Relaxed structures: Ga8PAs7

In Ga8PAs7, one Ga atom in 16 (site 2 of 8) was replaced by Si or Zn. All runs used one cell of 32 atoms, in which the atoms and the lattice relaxed.

Ga8PAs7 (Cm), relaxed in r2SCAN (our DFT code):
{"group": "Cm", "cell": {"a": 26.125, "b": 3.989, "c": 6.91, "beta": 95.06}, "sites": [["As", "2a", 0.093, 0, 0.0311], ["As", "2a", 0.0946, 0.5, 0.5315], ["As", "2a", 0.2192, 0.5, 0.9083], ["As", "2a", 0.2199, 0, 0.4048], ["As", "2a", 0.3438, 0, 0.7814], ["As", "2a", 0.4676, 0, 0.1576], ["As", "2a", 0.4683, 0.5, 0.6543], ["Ga", "2a", 0.0005, 0.5, 0.5001], ["Ga", "2a", 0.1251, 0.5, 0.8766], ["Ga", "2a", 0.1257, 0, 0.3737], ["Ga", "2a", 0.2499, 0, 0.7497], ["Ga", "2a", 0.2527, 0.5, 0.2513], ["Ga", "2a", 0.3734, 0, 0.1312], ["Ga", "2a", 0.374, 0.5, 0.6178], ["Ga", "2a", 0.4987, 0.5, 0.9996], ["P", "2a", 0.3439, 0.5, 0.2812]]}

Ga8PAs7 (Cm), relaxed in PBEsol (our DFT code):
{"group": "Cm", "cell": {"a": 26.075, "b": 3.984, "c": 6.9, "beta": 95.06}, "sites": [["As", "2a", 0.0929, 0, 0.031], ["As", "2a", 0.0947, 0.5, 0.5315], ["As", "2a", 0.2193, 0.5, 0.9085], ["As", "2a", 0.22, 0, 0.4047], ["As", "2a", 0.3438, 0, 0.7815], ["As", "2a", 0.4676, 0, 0.1577], ["As", "2a", 0.4682, 0.5, 0.6542], ["Ga", "2a", 0.0005, 0.5, 0.5002], ["Ga", "2a", 0.1251, 0.5, 0.8768], ["Ga", "2a", 0.1257, 0, 0.3735], ["Ga", "2a", 0.2499, 0, 0.7496], ["Ga", "2a", 0.2528, 0.5, 0.2513], ["Ga", "2a", 0.3733, 0, 0.1315], ["Ga", "2a", 0.3739, 0.5, 0.6174], ["Ga", "2a", 0.4986, 0.5, 0.9995], ["P", "2a", 0.3439, 0.5, 0.2811]]}

Ga8PAs7 (started in Cm), relaxed in N12 (VASP):
32
Lattice="-0.6067 -3.9735 6.8571 0.6064 -3.9737 -6.8573 13.0092 1.9874 -0.0027" pbc="T T T"
Ga 7.019 -1.987 -5.137
P 9.371 -1.987 -4.934
Ga 3.656 -3.971 -4.299
As 6.086 -3.974 -4.079
Ga 0.325 -1.988 -3.425
As 2.754 -1.985 -3.212
Ga 9.954 -1.988 -2.633
As 12.388 -1.987 -2.379
Ga 6.669 -3.974 -1.716
Ga 6.669 -0.001 -1.716
As 9.086 -3.975 -1.499
As 9.086 -0.001 -1.499
Ga 3.338 -5.958 -0.843
Ga 3.338 -1.984 -0.843
As 5.767 -5.961 -0.632
As 5.767 -1.987 -0.632
Ga 12.96 -5.959 -0.009
Ga 12.961 -1.985 -0.009
As 2.394 -3.971 0.211
As 2.394 0.002 0.211
Ga 9.625 -3.974 0.906
Ga 9.625 -0.001 0.906
As 12.063 -3.972 1.083
As 12.063 0.001 1.083
Ga 6.413 -1.987 1.72
P 8.765 -1.987 1.924
Ga 3.049 -3.971 2.559
As 5.48 -3.974 2.778
Ga -0.281 -1.988 3.432
As 2.147 -1.985 3.646
Ga 9.347 -1.988 4.224
As 11.782 -1.987 4.478

Ga8PAs7 (started in Cm), relaxed in HSE06 (our DFT code):
32
Lattice="-0.6107 -3.9978 6.8993 0.6102 -3.9989 -6.9 13.1121 2.0001 -0.0009" pbc="T T T"
Ga 7.083 -1.999 -5.167
P 9.456 -1.999 -4.961
Ga 3.679 -3.998 -4.321
As 6.131 -3.998 -4.107
Ga 0.316 -1.999 -3.45
As 2.764 -1.999 -3.234
Ga 10.04 -1.999 -2.639
As 12.489 -1.998 -2.386
Ga 6.707 -3.998 -1.728
As 9.147 -3.998 -1.509
As 9.148 0.001 -1.509
Ga 3.356 -5.997 -0.853
Ga 3.357 -1.999 -0.853
As 5.804 -5.997 -0.634
As 5.805 -1.999 -0.633
Ga 13.079 -5.996 -0.004
Ga 13.079 -1.998 -0.004
As 2.419 -3.998 0.214
As 2.42 0 0.215
Ga 9.71 -3.998 0.904
Ga 9.711 0.001 0.905
As 12.165 -3.997 1.086
As 12.165 0.001 1.086
Ga 6.473 -1.999 1.733
P 8.845 -1.998 1.939
Ga 3.069 -3.998 2.578
As 5.52 -3.998 2.792
Ga -0.294 -1.999 3.45
As 2.154 -1.999 3.666
Ga 9.43 -1.998 4.261
As 11.879 -1.998 4.514
Ga 6.097 -3.997 5.172

Si substituting for Ga (site 2 of 8) in Ga8PAs7 (Cm), 1 in 16, relaxed in r2SCAN (our DFT code):
32
Lattice="-0.6143 -4.0165 6.8869 0.6153 -4.0171 -6.8872 13.0419 2.0067 -0.0154" pbc="T T T"
Ga 7.046 -2.009 -5.161
P 9.411 -2.01 -4.963
Ga 3.657 -4.027 -4.319
As 6.103 -4.008 -4.099
Si 13.338 -0.002 -3.442
As 2.686 -2.01 -3.242
Ga 9.979 -1.992 -2.656
As 12.452 -1.988 -2.416
Ga 6.707 -4.016 -1.726
As 9.158 -4.017 -1.513
As 9.099 -0.003 -1.52
Ga 3.363 -6.023 -0.854
Ga 3.327 -2.011 -0.848
As 5.773 -2.013 -0.658
As 5.799 -6.021 -0.643
Ga 13.027 -1.983 0.004
Ga 13.031 1.981 0.004
As 2.418 -4.021 0.203
As 2.425 0.004 0.206
Ga 9.636 -4.016 0.92
Ga 9.627 -0.003 0.894
As 12.12 -4.018 1.113
As 12.083 -0.002 1.07
Ga 6.401 -2.01 1.723
P 8.776 -2.009 1.92
Ga 3.033 -4.009 2.563
As 5.476 -4.028 2.78
Ga -0.272 -2.008 3.425
As 2.152 -2.009 3.658
Ga 9.356 -2.027 4.228
As 11.833 -2.032 4.47
Ga 6.052 -4.018 5.153

Si substituting for Ga (site 2 of 8) in Ga8PAs7 (Cm), 1 in 16, relaxed in PBEsol (our DFT code):
32
Lattice="-0.6148 -4.0098 6.8921 0.6131 -4.0008 -6.887 13.0147 2.0055 -0.0176" pbc="T T T"
Ga 7.032 -1.997 -5.162
P 9.39 -1.997 -4.963
Ga 3.649 -4.01 -4.319
As 6.091 -3.989 -4.096
Si 13.315 0.001 -3.454
As 2.686 -2 -3.239
Ga 9.955 -1.979 -2.659
As 12.422 -1.974 -2.412
Ga 6.696 -4.002 -1.726
As 9.145 -4.001 -1.511
As 9.078 0.002 -1.518
Ga 3.356 -6.004 -0.848
Ga 3.32 -2.005 -0.846
As 5.762 -2.005 -0.655
As 5.789 -5.999 -0.637
Ga 12.996 -1.973 0.002
Ga 13.003 1.977 0.001
As 2.41 -4.009 0.207
As 2.421 0.006 0.207
Ga 9.611 -4.002 0.923
Ga 9.599 -0.001 0.895
As 12.089 -4.001 1.11
As 12.05 0.002 1.072
Ga 6.384 -2.004 1.723
P 8.754 -2.001 1.922
Ga 3.024 -3.999 2.565
As 5.463 -4.016 2.785
Ga -0.267 -2.005 3.423
As 2.152 -2.003 3.665
Ga 9.334 -2.025 4.226
As 11.806 -2.028 4.474
Ga 6.033 -4.008 5.157

Si substituting for Ga (site 2 of 8) in Ga8PAs7 (Cm), 1 in 16, relaxed in N12 (VASP):
32
Lattice="-0.6138 -3.9981 6.8605 0.6143 -3.9981 -6.8604 12.988 1.9982 -0.0188" pbc="T T T"
Ga 7.01 -2.001 -5.144
P 9.363 -2.002 -4.949
Ga 3.65 -4.007 -4.3
As 6.085 -3.991 -4.082
Si 13.288 0 -3.436
As 2.669 -1.999 -3.233
Ga 9.927 -1.98 -2.655
As 12.396 -1.966 -2.419
Ga 6.683 -3.997 -1.718
Ga 6.638 -0.004 -1.724
As 9.125 -3.998 -1.509
As 9.061 -0.003 -1.511
Ga 3.354 -5.988 -0.85
Ga 3.308 -2.004 -0.846
As 5.747 -2.006 -0.656
As 5.777 -5.993 -0.643
Ga 12.958 -1.971 -0.002
Ga 0.001 -0.026 0.019
As 2.398 -4.002 0.202
As 2.426 0.008 0.205
Ga 9.593 -4.001 0.919
Ga 9.591 0 0.895
As 12.067 -4.001 1.115
As 12.033 0.004 1.066
Ga 6.381 -2.002 1.713
P 8.741 -1.999 1.908
Ga 3.027 -3.988 2.551
As 5.458 -4.009 2.771
Ga -0.267 -1.999 3.413
As 2.147 -1.999 3.645
Ga 9.309 -2.021 4.204
As 11.783 -2.033 4.445

Si substituting for Ga (site 2 of 8) in Ga8PAs7 (Cm), 1 in 16, relaxed in HSE06 (our DFT code):
32
Lattice="-0.6083 -4.0069 6.9057 0.6043 -4.0159 -6.9113 13.1035 2.0121 0.0073" pbc="T T T"
Ga 7.069 -2.006 -5.169
P 9.442 -2.006 -4.964
Ga 3.661 -4.02 -4.332
As 6.116 -4.001 -4.101
As 2.683 -2.009 -3.244
Ga 10.027 -1.986 -2.651
As 12.506 -1.974 -2.403
Ga 6.734 -4.006 -1.728
As 9.191 -4.008 -1.506
As 9.138 0.002 -1.506
Ga 3.374 -6.015 -0.856
Ga 3.342 -2.007 -0.847
As 5.818 -6.009 -0.637
As 5.795 -2.007 -0.646
Ga 13.089 -1.979 0.017
Ga 13.094 1.995 0.017
As 2.424 -4.016 0.209
As 2.431 0.005 0.213
Ga 9.686 -4.004 0.931
Ga 9.684 0.002 0.914
As 12.173 -4.008 1.13
As 12.147 0.008 1.094
Ga 6.436 -2.001 1.736
P 8.817 -2 1.942
Ga 3.049 -4.004 2.576
As 5.502 -4.016 2.801
Ga -0.27 -2.005 3.435
Si 12.787 -3.997 3.46
As 2.161 -2.003 3.675
Ga 9.414 -2.016 4.255
As 11.893 -2.022 4.509
Ga 6.088 -4.006 5.178

Zn substituting for Ga (site 2 of 8) in Ga8PAs7 (Cm), 1 in 16, relaxed in r2SCAN (our DFT code):
32
Lattice="-0.6112 -3.9794 6.8786 0.6121 -3.9685 -6.8723 13.0948 1.9855 -0.0065" pbc="T T T"
Ga 7.085 -1.984 -5.149
P 9.448 -1.982 -4.943
Ga 3.682 -3.956 -4.298
As 6.124 -3.976 -4.096
Ga 13.396 -3.973 -3.42
Zn 0.343 -1.986 -3.436
As 2.747 -1.983 -3.221
Ga 10.045 -1.997 -2.627
As 12.468 -1.965 -2.389
Ga 6.692 -3.974 -1.723
Ga 6.708 0 -1.724
As 9.113 -3.974 -1.502
As 9.138 0.002 -1.507
Ga 3.36 -1.987 -0.866
Ga 3.343 -5.962 -0.846
As 5.786 -5.963 -0.626
As 5.796 -1.984 -0.621
Ga 13.046 -5.94 -0.016
Ga 13.044 -2.015 -0.021
As 2.402 -3.97 0.218
As 2.4 -0.004 0.215
Ga 9.719 -3.977 0.893
Ga 9.708 -0.001 0.899
As 12.144 -3.975 1.108
As 12.155 -0.001 1.078
Ga 6.488 -1.99 1.728
P 8.846 -1.99 1.934
Ga 3.073 -3.994 2.578
As 5.518 -3.971 2.782
As 2.138 -1.99 3.649
Ga 9.437 -1.981 4.25
As 11.858 -2.011 4.487

Zn substituting for Ga (site 2 of 8) in Ga8PAs7 (Cm), 1 in 16, relaxed in PBEsol (our DFT code):
32
Lattice="-0.6105 -3.9692 6.8632 0.6104 -3.9653 -6.861 13.0697 1.9838 -0.0055" pbc="T T T"
Ga 7.075 -1.983 -5.14
P 9.431 -1.981 -4.935
Ga 3.674 -3.95 -4.292
As 6.112 -3.971 -4.092
Ga 13.368 -3.966 -3.412
Zn 0.343 -1.984 -3.429
As 2.734 -1.982 -3.217
Ga 10.026 -1.994 -2.624
As 12.447 -1.955 -2.391
Ga 6.678 -3.967 -1.721
Ga 6.696 0 -1.721
As 9.097 -3.967 -1.5
As 9.123 0.002 -1.504
Ga 3.353 -1.982 -0.865
Ga 3.335 -5.952 -0.846
As 5.773 -5.953 -0.627
As 5.784 -1.98 -0.62
Ga 13.014 -5.925 -0.022
Ga 13.014 -2.01 -0.023
As 2.392 -3.962 0.216
As 2.39 -0.005 0.214
Ga 9.7 -3.969 0.891
Ga 9.689 0.001 0.899
As 12.121 -3.967 1.114
As 12.132 0.001 1.077
Ga 6.481 -1.984 1.724
P 8.832 -1.985 1.929
Ga 3.067 -3.985 2.571
As 5.507 -3.962 2.773
As 2.134 -1.984 3.64
Ga 9.419 -1.974 4.24
As 11.839 -2.012 4.472

Zn substituting for Ga (site 2 of 8) in Ga8PAs7 (Cm), 1 in 16, relaxed in N12 (VASP):
32
Lattice="-0.6092 -3.9643 6.8533 0.6098 -3.9526 -6.8464 13.0449 1.9782 -0.007" pbc="T T T"
Ga 7.048 -1.977 -5.132
P 9.4 -1.975 -4.926
Ga 3.674 -3.934 -4.286
As 6.104 -3.963 -4.084
Ga 0.317 -5.934 -3.401
Zn 0.331 -1.986 -3.423
As 2.733 -1.974 -3.21
Ga 9.992 -1.996 -2.623
As 12.411 -1.964 -2.381
Ga 6.655 -3.961 -1.717
Ga 6.7 0 -1.718
As 9.068 -3.96 -1.495
As 9.117 0.004 -1.501
Ga 3.359 -1.974 -0.864
Ga 3.329 -5.937 -0.841
As 5.762 -5.944 -0.625
As 5.784 -1.972 -0.616
Ga 12.99 -5.916 -0.012
Ga 12.988 -2.006 -0.021
As 2.391 -3.948 0.215
As 2.387 -0.003 0.213
Ga 9.666 -3.965 0.893
Ga 9.662 0 0.902
As 12.086 -3.959 1.104
As 12.104 0 1.078
Ga 6.477 -1.984 1.724
P 8.818 -1.982 1.931
Ga 3.066 -3.98 2.566
As 5.501 -3.954 2.774
As 2.143 -1.979 3.633
Ga 9.408 -1.967 4.234
As 11.821 -1.999 4.47

Zn substituting for Ga (site 2 of 8) in Ga8PAs7 (Cm), 1 in 16, relaxed in HSE06 (our DFT code):
32
Lattice="-0.6119 -3.9793 6.8848 0.6095 -3.9954 -6.8944 13.1511 1.9977 0.0042" pbc="T T T"
Ga 7.11 -1.998 -5.159
P 9.483 -1.997 -4.954
Ga 3.696 -3.975 -4.313
As 6.148 -3.997 -4.111
Ga 13.451 -3.986 -3.426
Zn 0.348 -1.994 -3.446
As 2.766 -1.998 -3.23
Ga 10.079 -2.005 -2.63
As 12.511 -1.979 -2.391
Ga 6.715 -3.987 -1.73
Ga 6.735 0 -1.723
As 9.145 -3.988 -1.51
As 9.175 0.001 -1.506
Ga 3.357 -5.982 -0.857
Ga 3.377 -1.991 -0.868
As 5.808 -5.983 -0.637
As 5.822 -1.991 -0.624
Ga 13.101 -5.95 -0.024
Ga 13.105 -2.01 -0.016
As 2.413 -3.983 0.212
As 2.41 -0.004 0.216
Ga 9.754 -3.984 0.89
Ga 9.748 0.005 0.906
As 12.188 -3.985 1.102
As 12.205 0.005 1.087
Ga 6.517 -1.989 1.732
P 8.884 -1.991 1.938
Ga 3.089 -3.997 2.58
As 5.543 -3.977 2.782
As 2.148 -1.99 3.654
Ga 9.474 -1.974 4.261
As 11.904 -2.002 4.5
